Relaxed structures: Sr2ZnN2

Biaxial strain was applied to Sr2ZnN2 in the (100) plane. Positive strain is tensile. The atoms and the rest of the lattice relaxed, so that the only stress is the imposed one.

Sr2ZnN2 (I4/mmm), relaxed in LDA (SIESTA):
{"group": "I4/mmm", "cell": {"a": 3.763, "c": 12.659}, "sites": [["N", "4e", 0, 0, 0.1435], ["Sr", "4e", 0, 0, 0.3416], ["Zn", "2a", 0, 0, 0]]}

Sr2ZnN2 (I4/mmm), -2% biaxial strain in the (100) plane, relaxed in PBEsol (VASP):
{"group": "Immm", "cell": {"a": 3.75, "b": 3.873, "c": 12.458}, "sites": [["N", "4i", 0, 0, 0.1451], ["Sr", "4i", 0, 0, 0.3429], ["Zn", "2a", 0, 0, 0]]}

Sr2ZnN2 (I4/mmm), -2% biaxial strain in the (100) plane, relaxed in LDA (SIESTA):
{"group": "Immm", "cell": {"a": 3.688, "b": 3.813, "c": 12.405}, "sites": [["N", "4i", 0, 0, 0.1451], ["Sr", "4i", 0, 0, 0.3429], ["Zn", "2a", 0, 0, 0]]}

Sr2ZnN2 (I4/mmm), -1% biaxial strain in the (100) plane, relaxed in PBEsol (VASP):
{"group": "Immm", "cell": {"a": 3.788, "b": 3.849, "c": 12.585}, "sites": [["N", "4i", 0, 0, 0.1443], ["Sr", "4i", 0, 0, 0.3422], ["Zn", "2a", 0, 0, 0]]}

Sr2ZnN2 (I4/mmm), -1% biaxial strain in the (100) plane, relaxed in LDA (SIESTA):
{"group": "Immm", "cell": {"a": 3.725, "b": 3.787, "c": 12.532}, "sites": [["N", "4i", 0, 0, 0.1443], ["Sr", "4i", 0, 0, 0.3422], ["Zn", "2a", 0, 0, 0]]}

Sr2ZnN2 (I4/mmm), +1% biaxial strain in the (100) plane, relaxed in PBEsol (VASP):
{"group": "Immm", "cell": {"a": 3.805, "b": 3.865, "c": 12.84}, "sites": [["N", "4i", 0, 0, 0.1426], ["Sr", "4i", 0, 0, 0.3411], ["Zn", "2a", 0, 0, 0]]}

Sr2ZnN2 (I4/mmm), +1% biaxial strain in the (100) plane, relaxed in LDA (SIESTA):
{"group": "Immm", "cell": {"a": 3.74, "b": 3.8, "c": 12.785}, "sites": [["N", "4i", 0, 0, 0.1427], ["Sr", "4i", 0, 0, 0.341], ["Zn", "2a", 0, 0, 0]]}

Sr2ZnN2 (I4/mmm), +2% biaxial strain in the (100) plane, relaxed in PBEsol (VASP):
{"group": "Immm", "cell": {"a": 3.785, "b": 3.903, "c": 12.967}, "sites": [["N", "4i", 0, 0, 0.1419], ["Sr", "4i", 0, 0, 0.3406], ["Zn", "2a", 0, 0, 0]]}

Sr2ZnN2 (I4/mmm), +2% biaxial strain in the (100) plane, relaxed in LDA (SIESTA):
{"group": "Immm", "cell": {"a": 3.718, "b": 3.838, "c": 12.912}, "sites": [["N", "4i", 0, 0, 0.1419], ["Sr", "4i", 0, 0, 0.3406], ["Zn", "2a", 0, 0, 0]]}

Sr2ZnN2 (I4/mmm), +2% biaxial strain in the (100) plane, other dimensions held, relaxed in PBEsol (VASP):
{"group": "Immm", "cell": {"a": 3.826, "b": 3.903, "c": 12.967}, "sites": [["N", "4i", 0, 0, 0.142], ["Sr", "4i", 0, 0, 0.3405], ["Zn", "2a", 0, 0, 0]]}

Sr2ZnN2 (I4/mmm), +2% biaxial strain in the (100) plane, other dimensions held, relaxed in LDA (SIESTA):
{"group": "Immm", "cell": {"a": 3.763, "b": 3.838, "c": 12.912}, "sites": [["N", "4i", 0, 0, 0.142], ["Sr", "4i", 0, 0, 0.3405], ["Zn", "2a", 0, 0, 0]]}
